Relaxed structures: CsScHgF6

In CsScHgF6, every Hg atom was replaced by Mg, Cu, Zn or Cd. Each began in the structure of CsScHgF6, and the atoms and the lattice relaxed within its symmetry.

CsScHgF6 (P312), relaxed in r2SCAN (VASP):
{"group": "P312", "cell": {"a": 5.956, "c": 6.147}, "sites": [["Cs", "1c", "1/3", "2/3", 0], ["F", "6l", 0.2983, 0.0368, 0.3129], ["Hg", "1f", "2/3", "1/3", 0.5], ["Sc", "1b", 0, 0, 0.5]]}

CsScHgF6 (P312), relaxed in LDA (SIESTA):
{"group": "P312", "cell": {"a": 5.825, "c": 5.575}, "sites": [["Cs", "1c", "1/3", "2/3", 0], ["F", "6l", 0.299, 0.0383, 0.2958], ["Hg", "1f", "2/3", "1/3", 0.5], ["Sc", "1b", 0, 0, 0.5]]}

CsScMgF6 (P312), relaxed in PBEsol (Quantum ESPRESSO):
{"group": "P312", "cell": {"a": 5.451, "c": 6.356}, "sites": [["Cs", "1c", "1/3", "2/3", 0], ["F", "6l", 0.335, 0.06, 0.3255], ["Mg", "1f", "2/3", "1/3", 0.5], ["Sc", "1b", 0, 0, 0.5]]}

CsScCuF6 (P312), spin-polarized, unstable to distortion according to a learned potential, relaxed in PBEsol (Quantum ESPRESSO):
{"group": "P312", "cell": {"a": 5.447, "c": 6.392}, "sites": [["Cs", "1c", "1/3", "2/3", 0], ["Cu", "1f", "2/3", "1/3", 0.5], ["F", "6l", 0.3315, 0.0549, 0.3236], ["Sc", "1b", 0, 0, 0.5]]}

CsScCdF6 (P312), relaxed in r2SCAN (VASP):
{"group": "P312", "cell": {"a": 5.837, "c": 6.236}, "sites": [["Cd", "1f", "2/3", "1/3", 0.5], ["Cs", "1c", "1/3", "2/3", 0], ["F", "6l", 0.3068, 0.0428, 0.3161], ["Sc", "1b", 0, 0, 0.5]]}

CsScCdF6 (P312), relaxed in PBEsol (Quantum ESPRESSO):
{"group": "P312", "cell": {"a": 5.812, "c": 6.204}, "sites": [["Cd", "1f", "2/3", "1/3", 0.5], ["Cs", "1c", "1/3", "2/3", 0], ["F", "6l", 0.3059, 0.0422, 0.3158], ["Sc", "1b", 0, 0, 0.5]]}

CsScCdF6 (P312), relaxed in LDA (SIESTA):
{"group": "P312", "cell": {"a": 5.692, "c": 5.806}, "sites": [["Cd", "1f", "2/3", "1/3", 0.5], ["Cs", "1c", "1/3", "2/3", 0], ["F", "6l", 0.3074, 0.044, 0.303], ["Sc", "1b", 0, 0, 0.5]]}
